Na2CrF6 (P-3)

The starting structure is that of Li2MnF6 (P-3m1), with Mn replaced by Cr, and Li replaced by Na.

Method
VASP relaxed the atoms and the lattice in PBE+U, with PBE PAW potentials (F, Na_pv, Cr_pv), a 520 eV cutoff, Gaussian smearing of 0.05 eV, U = 3.7 eV on Cr d and 3×3×5 k-points along the computed cell's own vectors. r2SCAN was run once at that geometry, with no U, from the same starting spins. Its potential for Cr has the 3p shell in the core. The spins are collinear and spin–orbit coupling is left out, so no moment has an orbital part. An atom's moment is the part within a sphere round it, so the atoms' moments needn't add up to the cell's. In a test, such moments on V to Ni lay typically 0.2 to 0.4 μB from measured ordered moments. In a test, a search of spin orders like the one below ended with antiparallel spins for three in four known antiferromagnets, and with parallel ones for seven in eight ferromagnets.

Computing times, on virtual CPUs of a shared Intel Xeon server
Method | k-points | Work | Runs | Total CPU time
PBE+U (VASP) | 3×3×5 | 1 cell of 27 atoms, relaxed | 16 | 19 h
r2SCAN (VASP) | 3×3×5 | 1 cell of 27 atoms, fixed geometry | 1 | 19 h
A total includes any relaxation, mostly from another method's geometry, and further runs for band edges, spin states, other properties or references, whose cells and meshes can differ.

The relaxed crystal lies within 0.1 Å of the higher symmetry P-3m1. In a test of crystals so near a higher symmetry, about one in twenty had stopped over 1 meV per atom short of its minimum. The PBE+U formation energy is against the pure elements, each relaxed by the same method but with no U on Cr. It includes the fitted corrections of Wang et al. (2021) that the Materials Project uses: −0.462 eV for each F and −1.999 eV for each Cr. In a test on known compounds, such values lay typically 0.05 eV per atom from measured enthalpies, and over 0.18 in one case of ten. It doesn't show whether the crystal is stable against other compounds.

Structure
The crystal is trigonal, P-3 (No. 147), with a = 9.623 Å, c = 4.668 Å. These and the sites are of the conventional cell, and the computed one has 27 atoms.

Element | Site | Position | Spin moment in PBE+U (μB) | Spin moment in r2SCAN (μB)
F | 6g | 0.1881, 0.0934, 0.2843 | −0.01 | 0.00
F | 6g | 0.2407, 0.4829, 0.2288 | −0.01 | 0.00
F | 6g | 0.5736, 0.1488, 0.2281 | −0.01 | 0.00
Na | 6g | 0.3423, 0.0002, 0.5030 | 0.00 | 0.00
Cr | 2d | 1/3, 2/3, 0.0007 | 2.02 | 1.97
Cr | 1b | 0, 0, 1/2 | 2.00 | 1.96

Results
Net spin moment of the 27-atom cell: PBE+U gives 6.00 μB, r2SCAN gives 6.00 μB
Formation energy: PBE+U gives −2.882 eV/atom
Volume: PBE+U gives 13.86 Å³ per atom

In PBE+U the state given has parallel spins, and a gap at the computed k-points. Its spins started with sizes of 4 μB on Cr. The crystal was first relaxed from a start with parallel spins, and two other patterns of signs were then tried at that geometry. The first state was taken further. The nearest other had antiparallel spins that don't cancel, with a net moment of 2.00 μB for this cell, and lay 36 meV per atom of Cr above it. An order that wasn't tried may lie lower. While the symmetry was kept, the lowest of these states had partly filled d levels and no gap. So it was relaxed again with no symmetry, which lets the d orbitals fill otherwise. That lowered it by 19 meV per atom, and gave the structure and values here. The orders weren't compared again. Any distortions of under 0.02 Å were then averaged out. The crystal started in the space group P-3m1 and ended in P-3. That change may belong to this one state at 0 K, and need not be seen in a sample.